Relaxed structures: Y6ScInN8

One point defect at a time was put into Y6ScInN8: Y vacancy (site 3 of 4); In-on-Y antisite (site 3 of 4). The perfect cell has 32 atoms. Its lattice was held, and the atoms relaxed.

Y6ScInN8 (P2/m), relaxed in r2SCAN:
{"group": "P2/m", "cell": {"a": 5.925, "b": 3.414, "c": 11.233, "beta": 99.86}, "sites": [["In", "1a", 0, 0, 0], ["N", "2m", 0.1256, 0, 0.3709], ["N", "2m", 0.3849, 0, 0.1179], ["N", "2n", 0.1326, 0.5, 0.8818], ["N", "2n", 0.3754, 0.5, 0.6278], ["Sc", "1e", 0.5, 0.5, 0], ["Y", "1f", 0, 0.5, 0.5], ["Y", "1g", 0.5, 0, 0.5], ["Y", "2m", 0.2507, 0, 0.7569], ["Y", "2n", 0.2492, 0.5, 0.2422]]}

A neutral Y vacancy (site 3 of 4) in Y6ScInN8 (P2/m), 32-atom cell, relaxed in r2SCAN:
31
Lattice="0 -6.8274 0 5.9255 -3.4137 0.014 -1.9488 3.4137 11.0626" pbc="T T T"
Sc 2.955 -5.121 0.019
N 4.907 -8.534 1.311
N 2.052 -6.828 1.359
N 4.928 -5.121 1.358
N 2.052 -3.414 1.359
Y 3.97 -6.82 2.699
Y 1.014 -5.121 2.675
Y 3.97 -3.421 2.699
Y 1.013 -1.707 2.65
N 0.037 -3.402 4.076
N 2.959 -1.707 4.103
N 0.037 -0.012 4.076
N 2.979 -5.121 4.154
Y 4.947 -8.534 5.499
Y 2.001 -6.802 5.61
Y 4.919 -5.121 5.62
Y 2.001 -3.439 5.61
N 0.859 -5.121 6.839
N 4.022 -6.94 6.855
N 4.022 -3.302 6.855
N 1.001 -1.707 6.974
Y -0.006 -3.412 8.391
Y 2.968 -1.707 8.403
Y -0.006 -0.002 8.391
N -0.941 1.707 9.746
N 1.864 -3.319 9.882
N -0.824 -1.707 9.875
N 1.864 -0.095 9.882
In 3.931 -6.778 10.985
Sc 1.129 -5.121 10.983
In 3.931 -3.463 10.985

A neutral Y vacancy (site 3 of 4) in Y6ScInN8 (P2/m), 32-atom cell, relaxed in PBEsol:
31
Lattice="0 -6.7811 0 5.8858 -3.3906 0.0157 -1.9325 3.3906 10.9748" pbc="T T T"
Sc 2.935 -5.086 0.021
N 4.869 -8.476 1.31
N 2.046 -6.783 1.35
N 2.046 -3.389 1.35
N 4.892 -5.086 1.353
Y 1.009 -1.695 2.63
Y 3.946 -6.774 2.682
Y 1.009 -5.086 2.654
Y 3.946 -3.398 2.682
N 0.041 -3.377 4.044
N 0.041 -0.013 4.044
N 2.96 -5.086 4.122
N 2.937 -1.695 4.073
Y 4.915 -8.476 5.459
Y 1.988 -6.757 5.565
Y 4.889 -5.086 5.576
Y 1.988 -3.415 5.565
N 3.995 -6.892 6.803
N 0.856 -5.086 6.786
N 3.995 -3.28 6.803
N 0.997 -1.695 6.916
Y -0.004 -3.389 8.325
Y 2.95 -1.695 8.34
Y -0.004 -0.001 8.325
N -0.925 1.695 9.665
N 1.846 -3.296 9.797
N -0.813 -1.695 9.788
N 1.846 -0.095 9.797
In 3.909 -6.735 10.902
Sc 1.125 -5.086 10.9
In 3.909 -3.437 10.902

A neutral In-on-Y antisite (site 3 of 4) in Y6ScInN8 (P2/m), 32-atom cell, relaxed in r2SCAN:
32
Lattice="0 -6.8274 0 5.9255 -3.4137 0.014 -1.9488 3.4137 11.0626" pbc="T T T"
Sc 2.985 -5.121 0.041
N 4.904 -8.534 1.33
N 2.058 -6.81 1.308
N 4.901 -5.121 1.317
N 2.058 -3.431 1.308
Y 3.967 -6.83 2.71
Y 1.004 -5.121 2.689
Y 3.967 -3.411 2.71
Y 1.011 -1.707 2.669
N 2.974 -5.121 4.148
N 0.022 -3.41 4.108
N 2.97 -1.707 4.129
N 0.022 -0.004 4.108
Y 1.986 -3.415 5.55
Y 1.986 0.001 5.55
Y -0.977 1.707 5.544
Y 4.946 -5.121 5.555
N 0.974 -5.121 6.94
N 3.963 -6.845 6.955
N 3.963 -3.396 6.955
N 0.999 -1.707 6.97
In 2.955 -5.121 8.3
Y 0 -3.41 8.391
Y 2.971 -1.707 8.406
Y 0 -0.004 8.391
N -0.929 1.707 9.748
N 1.938 -3.418 9.778
N -0.994 -1.707 9.752
N 1.938 0.005 9.778
Sc 1.086 -5.121 11.036
In 3.977 -6.814 11.064
In 3.977 -3.427 11.064

A neutral In-on-Y antisite (site 3 of 4) in Y6ScInN8 (P2/m), 32-atom cell, relaxed in PBEsol:
32
Lattice="0 -6.7811 0 5.8858 -3.3906 0.0157 -1.9325 3.3906 10.9748" pbc="T T T"
Sc 2.968 -5.086 0.038
N 4.867 -8.476 1.329
N 2.053 -6.765 1.303
N 4.864 -5.086 1.315
N 2.053 -3.406 1.303
Y 1.007 -1.695 2.648
Y 3.943 -6.783 2.691
Y 1 -5.086 2.665
Y 3.943 -3.388 2.691
N 2.956 -5.086 4.12
N 0.026 -3.385 4.074
N 2.949 -1.695 4.097
N 0.026 -0.006 4.074
Y 4.916 -5.086 5.51
Y 1.974 -3.391 5.505
Y 1.974 0 5.505
Y -0.968 1.695 5.501
N 3.941 -6.806 6.895
N 0.96 -5.086 6.879
N 3.941 -3.366 6.895
N 0.995 -1.695 6.916
In 2.933 -5.086 8.226
Y 0 -3.386 8.325
Y 2.952 -1.695 8.342
Y 0 -0.004 8.325
N 1.916 -3.388 9.704
N -0.98 -1.695 9.675
N 1.916 -0.003 9.704
N -0.913 1.695 9.666
Sc 1.083 -5.086 10.952
In -1.93 -3.38 10.967
In -1.93 -0.011 10.967
